Relaxed structures from a DFT study of H on O's site in HfSiO4 (I41/amd)

They can include metastable forms and reference structures, such as a clean host or a free molecule. Learned potentials proposed many of the starting structures, and made any amorphous part.

A periodic cell (HHf42O167Si42, charge +1), relaxed in r2SCAN:
252
Lattice="-13.1625 0 5.9708 -6.5812 -13.1625 0 3.2906 3.2906 14.927" pbc="T T T"
O -4.515 -8.234 0.328
Si -3.288 -4.94 0.744
O -6.581 -10.369 1.107
H -6.574 -12.726 1.402
O -9.861 -12.737 1.825
O -3.295 -6.157 1.822
O -3.279 -3.721 1.823
Si -6.581 -4.933 2.24
Hf -3.306 -1.648 2.242
Si -6.58 -11.478 2.273
O -5.371 -8.251 2.642
O -7.791 -8.25 2.642
O -1.2 -1.623 2.625
O -5.369 -1.645 2.653
O -11.948 -11.521 3.32
O -7.806 -11.512 3.315
O -7.798 -4.936 3.318
O -5.364 -4.934 3.316
Hf -9.887 -11.516 3.734
Si -6.581 -8.235 3.732
Hf -9.869 -4.939 3.732
Hf -3.294 -4.94 3.729
Si -6.587 -1.647 3.732
O -9.871 -9.446 4.141
O -9.869 -7.015 4.141
O -3.297 -7.014 4.138
O -3.279 -2.859 4.137
O -3.285 -0.43 4.14
O -9.879 -2.862 4.15
O -13.167 -9.457 4.808
O -6.582 -9.452 4.812
O -13.164 -7.029 4.803
O -6.581 -7.015 4.804
O -6.586 -2.864 4.811
O -6.587 -0.432 4.812
O 0.002 -0.42 4.808
Hf -13.168 -11.527 5.23
Si -9.872 -8.23 5.223
Hf -13.163 -4.978 5.2
Hf -6.583 -4.937 5.222
Si -9.877 -1.646 5.228
Si -3.286 -1.645 5.223
Hf -6.579 -11.517 5.254
O -15.262 -11.52 5.628
O -11.09 -11.52 5.637
O -8.656 -11.517 5.637
O -11.096 -4.942 5.637
O -8.66 -4.938 5.635
O -4.507 -4.931 5.63
O -2.074 -4.932 5.629
O -17.716 -11.555 5.657
O -15.242 -8.236 6.302
O -11.09 -8.234 6.3
O -8.655 -8.23 6.302
O -4.509 -8.23 6.299
O -11.102 -1.645 6.308
O -8.664 -1.646 6.311
O -4.505 -1.645 6.299
O -2.069 -1.642 6.302
Si -16.472 -11.524 6.715
Si -9.873 -11.517 6.717
Hf -13.163 -8.251 6.715
Hf -6.583 -8.225 6.718
Si -9.876 -4.94 6.715
Si -3.29 -4.931 6.709
Hf -13.162 -1.797 6.731
Hf -6.578 -1.651 6.715
O -13.169 -10.314 7.128
O -6.574 -10.304 7.138
O -13.164 -6.181 7.122
O -6.582 -6.154 7.124
O -13.162 -3.768 7.128
O -6.583 -3.722 7.126
O -6.588 0.422 7.129
O 0.008 0.43 7.138
O -16.463 -10.305 7.791
O -9.87 -10.301 7.797
O -9.873 -6.155 7.795
O -3.291 -6.148 7.785
O -9.883 -3.72 7.793
O -3.288 -3.715 7.79
O -9.886 0.424 7.797
O -3.288 0.43 7.796
Si -13.162 -11.527 8.212
Hf -16.449 -8.231 8.207
Hf -9.873 -8.229 8.209
Hf -3.29 -8.223 8.192
Si -13.162 -4.989 8.218
Si -6.582 -4.938 8.206
Hf -9.856 -1.649 8.214
Hf -3.289 -1.639 8.209
Si 0.007 1.645 8.223
O -14.379 -8.239 8.622
O -11.948 -8.238 8.621
O -7.797 -8.228 8.621
O -5.364 -8.225 8.62
O -11.961 -1.626 8.596
O -7.794 -1.647 8.624
O -5.363 -1.644 8.619
O -1.212 -1.642 8.622
O -18.519 -11.508 9.29
O -14.378 -11.524 9.291
O -11.945 -11.521 9.29
O -14.381 -4.954 9.285
O -11.945 -4.952 9.286
O -7.799 -4.936 9.285
O -5.365 -4.936 9.284
O -1.212 1.646 9.297
O 1.222 1.646 9.308
Hf -16.437 -11.518 9.708
Hf -9.87 -11.515 9.702
Si -13.163 -8.235 9.703
Si -6.581 -8.225 9.7
Hf -9.867 -4.941 9.702
Hf -3.29 -4.921 9.685
Si -13.162 -1.635 9.704
Si -6.576 -1.645 9.703
Si 0.003 -1.642 9.704
O -16.453 -9.447 10.112
O -9.87 -9.443 10.116
O -9.872 -7.011 10.115
O -3.29 -6.994 10.097
O -9.881 -2.861 10.11
O -3.29 -2.852 10.11
O -9.877 -0.432 10.113
O -3.288 -0.422 10.114
O -13.163 -9.448 10.786
O -6.58 -9.439 10.786
O -13.163 -7.015 10.779
O -6.582 -7.01 10.781
O -13.163 -2.861 10.767
O -6.58 -2.861 10.781
O -6.579 -0.429 10.784
O 0.008 -0.427 10.787
Si -16.454 -8.229 11.19
Si -9.875 -8.226 11.194
Si -3.291 -8.212 11.161
Hf -13.161 -4.941 11.196
Hf -6.581 -4.932 11.19
Si -9.873 -1.647 11.196
Si -3.29 -1.637 11.193
Hf -6.577 1.643 11.202
Hf 0.001 1.646 11.206
O -17.667 -11.521 11.611
O -15.237 -11.52 11.61
O -11.086 -4.935 11.605
O -8.653 -4.936 11.607
O -4.507 -4.915 11.597
O -2.072 -4.915 11.597
O -4.504 1.649 11.61
O -2.069 1.652 11.612
O 2.078 1.694 11.65
O -15.239 -8.227 12.271
O -11.087 -8.226 12.278
O -8.656 -8.225 12.274
O -4.5 -8.209 12.257
O -11.091 -1.645 12.274
O -8.656 -1.646 12.274
O -4.506 -1.639 12.275
O -2.074 -1.638 12.273
Hf -13.161 -8.23 12.687
Hf -6.598 -8.229 12.678
Si -9.87 -4.934 12.685
Si -3.289 -4.891 12.668
Hf -13.16 -1.648 12.694
Hf -6.581 -1.645 12.689
Hf -0.003 -1.648 12.688
Si -9.87 1.643 12.693
Si -3.288 1.653 12.688
O -13.168 -10.302 13.107
O -6.579 -10.297 13.109
O -13.162 -6.152 13.095
O -6.562 -6.16 13.103
O -13.16 -3.72 13.094
O -6.577 -3.723 13.098
O -6.587 0.428 13.106
O 0.008 0.429 13.107
O -3.29 -6.119 13.741
O -16.453 -10.302 13.771
O -9.867 -10.295 13.771
O -9.867 -6.151 13.766
O -9.87 -3.719 13.766
O -3.288 -3.7 13.77
O -9.871 0.429 13.776
O -3.288 0.438 13.77
Hf -3.291 -8.142 14.071
Hf -9.869 -8.223 14.182
Si -13.16 -4.936 14.176
Si -6.575 -4.938 14.178
Hf -9.869 -1.644 14.18
Hf -3.291 -1.628 14.179
Si -6.587 1.644 14.188
Si 0.005 1.646 14.185
O -5.318 -8.263 14.615
O -14.378 -8.226 14.59
O -11.943 -8.227 14.594
O -7.773 -8.223 14.584
O -11.943 -1.643 14.595
O -7.798 -1.646 14.594
O -5.363 -1.642 14.595
O -1.214 -1.643 14.591
O -14.377 -4.933 15.254
O -11.944 -4.935 15.256
O -7.79 -4.938 15.259
O -5.355 -4.941 15.255
O -7.8 1.644 15.277
O -5.368 1.646 15.265
O -1.209 1.646 15.268
O 1.229 1.646 15.265
Si -13.162 -8.226 15.669
Si -6.563 -8.231 15.67
Hf -9.869 -4.935 15.667
Hf -3.29 -4.912 15.674
Si -6.581 -1.645 15.674
Hf -3.295 1.648 15.671
Hf -9.87 1.651 15.688
O -16.452 -9.436 16.074
O -9.865 -9.442 16.084
O -9.865 -7.011 16.083
O -9.871 -2.859 16.084
O -3.289 -2.863 16.09
O -9.871 -0.417 16.101
O -3.29 -0.428 16.085
O -6.571 -7.013 16.747
O -13.164 -9.44 16.756
O -13.163 -7.011 16.751
O -13.16 -2.859 16.754
O -6.577 -2.864 16.752
O -6.588 -0.43 16.759
Si -9.869 -8.227 17.163
Hf -13.161 -4.934 17.158
Hf -6.584 -4.938 17.163
Si -9.871 -1.645 17.164
Hf -6.583 1.644 17.174
O -11.09 -4.947 17.574
O -8.655 -4.946 17.574
O -4.511 1.647 17.579
O -8.659 1.693 17.621
O -15.244 -8.21 18.227
O -11.087 -8.23 18.242
O -11.085 -1.652 18.249
O -8.658 -1.654 18.248
Hf -13.147 -8.232 18.647
Si -9.873 -4.955 18.651
Si -9.872 1.691 18.707
O -13.18 -6.163 19.073
O -13.163 -3.725 19.069
O -6.583 2.864 19.078
O -9.872 0.432 19.753
O -9.872 2.883 19.855
Si -13.167 -4.942 20.148
O -11.94 -1.651 20.564

A periodic cell (HHf42O167Si42, charge -1), relaxed in r2SCAN:
252
Lattice="-13.1625 0 5.9708 -6.5812 -13.1625 0 3.2906 3.2906 14.927" pbc="T T T"
O -4.507 -8.246 0.327
Si -3.295 -4.931 0.748
O -6.583 -10.506 1.14
O -9.877 -12.722 1.847
O -3.293 -6.151 1.824
O -3.306 -3.718 1.829
Si -6.715 -11.833 2.204
Si -6.583 -4.967 2.234
Hf -3.286 -1.639 2.243
O -7.793 -8.274 2.647
O -5.368 -8.266 2.639
O -5.373 -1.65 2.647
O -1.256 -1.718 2.706
O -11.945 -11.505 3.322
O -5.366 -4.95 3.317
O -7.8 -4.945 3.315
O -7.832 -11.432 3.401
Si -6.578 -8.246 3.728
Hf -9.877 -4.93 3.728
Hf -3.287 -4.928 3.728
Si -6.586 -1.643 3.729
Hf -9.863 -11.509 3.752
O -9.861 -7.004 4.143
O -3.295 -7.008 4.14
O -9.863 -2.853 4.129
O -9.893 -9.432 4.151
O -3.318 -2.866 4.158
O -3.301 -0.426 4.159
O -13.159 -9.422 4.812
O -6.557 -9.433 4.832
O -13.162 -6.984 4.82
O -6.584 -7.013 4.793
O -6.582 -2.861 4.808
O -6.577 -0.425 4.808
O -0.044 -0.433 4.837
Hf -13.149 -11.502 5.22
Hf -6.602 -11.509 5.198
Si -9.875 -8.216 5.227
Hf -13.161 -4.868 5.249
Hf -6.58 -4.937 5.216
Si -9.875 -1.648 5.224
Si -3.299 -1.646 5.231
O -15.191 -11.506 5.638
O -17.576 -11.363 5.554
O -11.077 -4.931 5.631
O -8.65 -4.928 5.638
O -4.508 -4.938 5.637
O -2.073 -4.931 5.637
O -11.093 -11.509 5.651
O -8.664 -11.512 5.677
O -15.239 -8.216 6.305
O -11.088 -8.208 6.31
O -8.657 -8.223 6.305
O -4.506 -8.215 6.306
O -11.072 -1.705 6.311
O -2.084 -1.654 6.313
O -8.646 -1.644 6.293
O -4.512 -1.641 6.314
H -18.846 -12.837 6.534
Si -16.426 -11.484 6.695
Si -9.884 -11.512 6.737
Hf -13.163 -8.193 6.716
Hf -6.581 -8.227 6.714
Si -9.868 -4.928 6.716
Si -3.29 -4.933 6.715
Hf -6.583 -1.637 6.716
Hf -13.149 -1.364 6.792
O -13.16 -10.282 7.135
O -6.592 -10.289 7.137
O -13.165 -6.116 7.139
O -6.582 -6.149 7.125
O -13.143 -3.658 7.122
O -6.577 -3.715 7.129
O -6.576 0.439 7.132
O -0.01 0.43 7.138
O -16.442 -10.293 7.801
O -9.892 -10.294 7.814
O -9.871 -6.145 7.797
O -3.287 -6.149 7.794
O -9.86 -3.718 7.804
O -3.294 -3.718 7.798
O -9.88 0.439 7.751
O -3.311 0.432 7.814
Si -13.178 -11.504 8.21
Si -6.597 -11.511 8.206
Hf -16.453 -8.224 8.208
Hf -9.873 -8.219 8.215
Hf -3.292 -8.224 8.204
Si -13.161 -4.871 8.195
Si -6.58 -4.932 8.206
Hf -9.876 -1.638 8.19
Hf -3.295 -1.644 8.216
O -14.381 -8.212 8.624
O -11.946 -8.209 8.626
O -7.801 -8.219 8.623
O -5.367 -8.216 8.622
O -11.956 -1.555 8.634
O -7.802 -1.64 8.617
O -5.369 -1.645 8.628
O -1.222 -1.641 8.627
O -18.58 -11.615 9.264
O -14.4 -11.515 9.284
O -11.963 -11.508 9.297
O -14.375 -4.909 9.289
O -11.948 -4.911 9.29
O -7.796 -4.932 9.288
O -5.363 -4.935 9.288
O -1.231 1.651 9.291
O 1.203 1.652 9.281
Hf -16.52 -11.519 9.677
Hf -9.886 -11.514 9.714
Si -13.164 -8.214 9.702
Si -6.583 -8.22 9.702
Hf -9.876 -4.927 9.701
Hf -3.288 -4.937 9.702
Si -13.181 -1.632 9.713
Si -6.589 -1.643 9.701
Si -0.004 -1.638 9.705
O -16.468 -9.442 10.113
O -9.874 -9.437 10.123
O -9.87 -7.004 10.119
O -3.279 -7.007 10.104
O -9.885 -2.853 10.11
O -3.292 -2.863 10.119
O -9.863 -0.422 10.101
O -3.297 -0.43 10.124
O -13.165 -9.434 10.78
O -6.588 -9.439 10.778
O -13.162 -7.001 10.783
O -6.587 -7.003 10.779
O -13.13 -2.853 10.789
O -6.587 -2.86 10.781
O -6.587 -0.428 10.783
O -0.011 -0.422 10.785
Hf -13.188 -11.513 11.188
Si -16.456 -8.225 11.192
Si -9.868 -8.22 11.2
Si -3.291 -8.223 11.185
Hf -13.161 -4.923 11.188
Hf -6.58 -4.937 11.195
Si -9.876 -1.634 11.187
Si -3.292 -1.648 11.201
Hf -0.01 1.651 11.192
O -17.685 -11.51 11.596
O -15.251 -11.513 11.601
O -11.087 -4.934 11.609
O -8.654 -4.926 11.608
O -4.503 -4.946 11.611
O -2.072 -4.941 11.611
O -4.521 1.643 11.613
O -2.087 1.64 11.613
O 2.057 1.637 11.572
O -4.512 -8.206 12.249
O -15.237 -8.223 12.269
O -11.087 -8.221 12.277
O -8.652 -8.222 12.281
O -4.512 -1.654 12.276
O -11.089 -1.628 12.272
O -8.659 -1.642 12.269
O -2.077 -1.649 12.28
Si -16.468 -11.511 12.676
Hf -13.161 -8.222 12.686
Hf -6.563 -8.229 12.694
Si -9.871 -4.931 12.688
Si -3.287 -4.944 12.695
Hf -13.168 -1.633 12.69
Hf -6.585 -1.643 12.687
Hf 0.005 -1.632 12.694
Si -3.303 1.638 12.694
O -13.171 -10.298 13.099
O -6.592 -10.301 13.091
O -13.162 -6.149 13.102
O -6.583 -6.15 13.1
O -13.164 -3.713 13.102
O -6.576 -3.719 13.103
O -6.592 0.43 13.1
O 0.012 0.439 13.114
O -16.465 -10.295 13.757
O -9.878 -10.305 13.771
O -3.277 -6.161 13.779
O -9.868 -6.147 13.768
O -9.873 -3.713 13.766
O -3.293 -3.735 13.776
O -9.882 0.436 13.76
O -3.301 0.42 13.772
Hf -3.221 -8.251 14.174
Hf -9.86 -8.226 14.182
Si -13.162 -4.93 14.179
Si -6.577 -4.937 14.182
Hf -3.293 -1.668 14.187
Hf -9.876 -1.636 14.179
Si -6.589 1.648 14.18
Si 0.012 1.662 14.192
O -5.356 -8.252 14.579
O -14.375 -8.225 14.587
O -11.941 -8.225 14.589
O -7.788 -8.228 14.6
O -11.949 -1.639 14.596
O -7.801 -1.645 14.589
O -5.37 -1.648 14.592
O -1.222 -1.645 14.597
O -5.359 -4.955 15.261
O -14.378 -4.929 15.259
O -11.944 -4.928 15.258
O -7.795 -4.928 15.26
O -7.806 1.649 15.26
O -5.37 1.644 15.258
O -1.22 1.645 15.258
O 1.212 1.71 15.289
Si -13.158 -8.224 15.667
Si -6.56 -8.228 15.675
Hf -3.289 -5.029 15.687
Hf -9.869 -4.927 15.675
Si -6.586 -1.646 15.672
Hf -3.292 1.635 15.675
Hf -9.887 1.651 15.667
O -16.456 -9.436 16.071
O -9.866 -9.442 16.084
O -9.865 -7.005 16.084
O -9.871 -2.852 16.083
O -3.293 -2.903 16.091
O -3.295 -0.454 16.084
O -9.87 -0.424 16.082
O -13.156 -9.44 16.746
O -13.156 -7.003 16.741
O -6.582 -7.003 16.747
O -6.578 -2.865 16.748
O -6.588 -0.426 16.747
O -13.165 -2.855 16.753
Si -9.861 -8.223 17.162
Hf -13.156 -4.924 17.164
Hf -6.581 -4.943 17.168
Si -9.873 -1.638 17.169
Hf -6.597 1.651 17.166
O -11.08 -4.913 17.575
O -8.655 -4.919 17.58
O -4.514 1.648 17.576
O -8.675 1.678 17.583
O -15.227 -8.232 18.225
O -11.08 -8.219 18.237
O -11.095 -1.642 18.238
O -8.651 -1.64 18.239
Hf -13.141 -8.205 18.645
Si -9.911 1.638 18.65
Si -9.869 -4.908 18.666
O -13.122 -6.121 19.041
O -13.17 -3.703 19.076
O -6.595 2.872 19.082
O -9.892 0.422 19.696
O -10.007 2.879 19.696
Si -13.16 -4.927 20.146
O -11.954 -1.636 20.566

A periodic cell (HHf42O167Si42, charge -3), relaxed in r2SCAN:
252
Lattice="-13.1625 0 5.9708 -6.5812 -13.1625 0 3.2906 3.2906 14.927" pbc="T T T"
O -4.507 -8.254 0.329
Si -3.293 -4.945 0.745
O -6.542 -10.451 1.192
O -9.904 -12.725 1.832
O -3.29 -6.164 1.823
O -3.302 -3.733 1.826
Si -6.655 -11.959 2.123
Si -6.583 -4.989 2.228
Hf -3.262 -1.645 2.225
O -5.365 -1.663 2.639
O -7.797 -8.279 2.656
O -5.359 -8.263 2.659
O -1.271 -1.728 2.736
O -11.943 -11.517 3.319
O -7.798 -4.955 3.315
O -5.367 -4.965 3.314
O -7.811 -11.493 3.365
Hf -9.822 -11.526 3.732
Si -6.578 -8.252 3.73
Hf -9.883 -4.94 3.731
Hf -3.286 -4.937 3.724
Si -6.574 -1.658 3.725
O -9.886 -9.445 4.148
O -9.856 -7.019 4.141
O -3.291 -7.014 4.146
O -9.896 -2.863 4.148
O -3.325 -2.885 4.165
O -3.308 -0.439 4.155
O -13.16 -9.44 4.803
O -6.574 -9.431 4.842
O -13.16 -7.008 4.828
O -6.585 -7.017 4.795
O -6.57 -2.876 4.804
O -6.57 -0.44 4.805
O -0.011 -0.447 4.857
Hf -6.583 -11.522 5.146
Hf -13.145 -11.517 5.213
Si -9.873 -8.231 5.224
Hf -6.58 -4.947 5.212
Si -3.302 -1.657 5.225
Si -9.892 -1.64 5.235
Hf -13.162 -4.869 5.264
O -17.575 -11.409 5.545
O -15.185 -11.521 5.648
O -11.087 -11.52 5.649
O -11.066 -4.96 5.625
O -4.51 -4.952 5.64
O -8.643 -4.942 5.639
O -2.075 -4.942 5.64
O -8.653 -11.52 5.663
O -15.242 -8.229 6.3
O -11.085 -8.229 6.308
O -8.658 -8.23 6.305
O -4.504 -8.226 6.307
O -8.638 -1.667 6.278
O -4.513 -1.652 6.314
O -2.088 -1.658 6.312
O -11.07 -1.605 6.338
Si -16.431 -11.505 6.698
Si -9.873 -11.522 6.725
Hf -13.167 -8.213 6.711
Hf -6.582 -8.243 6.712
Si -9.864 -4.942 6.714
Si -3.292 -4.944 6.716
Hf -6.592 -1.647 6.714
H -18.689 -12.632 6.937
Hf -13.164 -1.009 6.917
O -13.153 -10.298 7.131
O -6.585 -10.293 7.145
O -6.581 -6.161 7.125
O -13.17 -3.744 7.076
O -6.574 -3.727 7.128
O -6.568 0.422 7.136
O -0.002 0.416 7.145
O -13.16 -6.188 7.177
O -16.447 -10.299 7.793
O -9.875 -10.306 7.807
O -9.872 -6.16 7.794
O -3.289 -6.159 7.796
O -9.85 -3.734 7.799
O -3.294 -3.73 7.798
O -9.825 0.439 7.784
O -3.298 0.422 7.807
Si -13.17 -11.516 8.209
Hf -16.456 -8.242 8.208
Hf -9.877 -8.232 8.209
Hf -3.292 -8.237 8.215
Si -13.165 -4.902 8.185
Si -6.581 -4.945 8.204
Hf -3.293 -1.653 8.207
Hf -9.899 -1.646 8.192
Si -0.005 1.64 8.203
O -14.384 -8.239 8.627
O -11.941 -8.238 8.633
O -7.805 -8.225 8.62
O -5.369 -8.225 8.619
O -7.794 -1.658 8.612
O -5.362 -1.658 8.631
O -1.222 -1.649 8.625
O -11.877 -1.726 8.72
O -18.554 -11.549 9.311
O -14.378 -11.513 9.295
O -11.947 -11.519 9.289
O -14.376 -4.927 9.293
O -11.951 -4.922 9.291
O -7.795 -4.947 9.287
O -5.364 -4.943 9.285
O -1.221 1.638 9.29
O 1.213 1.639 9.286
Hf -16.536 -11.53 9.684
Si -13.165 -8.226 9.701
Si -6.586 -8.232 9.697
Hf -3.29 -4.953 9.709
Hf -9.881 -4.93 9.695
Si -6.588 -1.655 9.698
Si -13.159 -1.624 9.699
Si -0.004 -1.649 9.702
Hf -3.292 1.636 9.707
O -16.455 -9.447 10.118
O -9.868 -9.449 10.12
O -9.873 -7.014 10.114
O -3.294 -7.019 10.107
O -9.833 -2.882 10.137
O -3.287 -2.875 10.118
O -9.851 -0.434 10.122
O -3.293 -0.441 10.118
O -6.597 -9.452 10.766
O -13.162 -9.441 10.785
O -13.165 -7.01 10.78
O -6.588 -7.011 10.77
O -13.164 -2.854 10.802
O -6.586 -2.87 10.781
O -6.583 -0.439 10.779
O -0.001 -0.432 10.783
Hf -13.184 -11.52 11.18
Si -16.453 -8.232 11.194
Si -9.87 -8.229 11.194
Si -3.284 -8.24 11.196
Hf -13.165 -4.915 11.177
Hf -6.585 -4.944 11.194
Si -9.862 -1.651 11.194
Si -3.286 -1.658 11.198
Hf 0.012 1.646 11.199
O -17.674 -11.524 11.621
O -15.233 -11.523 11.619
O -4.509 -4.954 11.607
O -2.079 -4.963 11.609
O -11.091 -4.944 11.607
O -8.657 -4.947 11.607
O -4.512 1.632 11.605
O -2.079 1.627 11.61
O 2.077 1.683 11.586
O -4.521 -8.245 12.236
O -15.236 -8.231 12.274
O -11.091 -8.231 12.267
O -8.66 -8.228 12.276
O -11.077 -1.653 12.28
O -4.51 -1.66 12.268
O -8.648 -1.647 12.282
O -2.069 -1.65 12.273
Hf -13.163 -8.227 12.683
Hf -6.567 -8.225 12.688
Si -3.295 -4.955 12.7
Si -9.874 -4.945 12.684
Hf -13.164 -1.639 12.675
Hf -6.578 -1.648 12.688
Hf 0.014 -1.644 12.692
Si -9.873 1.637 12.687
Si -3.297 1.624 12.69
O -13.158 -10.303 13.1
O -6.595 -10.302 13.088
O -13.163 -6.156 13.099
O -6.609 -6.139 13.078
O -13.165 -3.723 13.106
O -6.575 -3.718 13.107
O -6.58 0.422 13.096
O 0.035 0.435 13.112
O -3.289 -3.722 13.748
O -16.454 -10.306 13.764
O -9.882 -10.315 13.762
O -9.878 -6.161 13.764
O -3.309 -6.153 13.79
O -9.871 -3.727 13.76
O -9.871 0.423 13.774
O -3.301 0.406 13.766
Hf -9.867 -8.241 14.181
Si -13.164 -4.941 14.178
Si -6.581 -4.943 14.179
Hf -3.286 -1.689 14.191
Hf -9.873 -1.648 14.184
Si -6.577 1.639 14.176
Si 0.019 1.661 14.194
Hf -3.3 -8.294 14.261
O -5.437 -8.155 14.52
O -14.376 -8.229 14.588
O -11.945 -8.229 14.58
O -7.827 -8.238 14.609
O -11.946 -1.651 14.598
O -7.796 -1.65 14.597
O -5.367 -1.65 14.588
O -1.222 -1.651 14.596
O -7.796 1.637 15.25
O -1.234 1.622 15.237
O -5.369 -4.967 15.261
O -14.382 -4.946 15.257
O -11.945 -4.939 15.256
O -7.802 -4.94 15.254
O -5.363 1.629 15.256
O 1.195 1.735 15.298
Si -13.156 -8.232 15.665
Si -6.582 -8.226 15.669
Hf -3.292 -5.107 15.696
Hf -9.871 -4.942 15.671
Si -6.577 -1.655 15.674
Hf -9.874 1.646 15.683
Hf -3.284 1.618 15.675
O -9.879 -9.456 16.085
O -16.457 -9.44 16.058
O -9.876 -7.017 16.085
O -9.869 -2.869 16.063
O -3.293 -2.919 16.085
O -3.294 -0.467 16.086
O -9.872 -0.438 16.097
O -13.138 -9.456 16.729
O -13.146 -7.008 16.732
O -6.589 -7.007 16.747
O -13.18 -2.872 16.742
O -6.562 -2.878 16.741
O -6.579 -0.437 16.752
Si -9.863 -8.237 17.166
Hf -6.577 -4.953 17.166
Hf -13.162 -4.939 17.167
Si -9.871 -1.667 17.171
Hf -6.59 1.645 17.171
O -11.081 -4.92 17.572
O -8.656 -4.93 17.576
O -4.505 1.625 17.578
O -8.656 1.675 17.551
O -15.197 -8.252 18.183
O -11.082 -8.233 18.239
O -11.112 -1.716 18.209
O -8.63 -1.716 18.209
Hf -13.164 -8.223 18.651
Si -9.869 -4.919 18.664
Si -9.868 1.621 18.66
O -13.123 -6.132 19.04
O -13.183 -3.719 19.07
O -6.573 2.857 19.062
O -9.872 0.294 19.523
O -9.861 2.85 19.713
Si -13.166 -4.94 20.146
O -11.964 -1.671 20.552
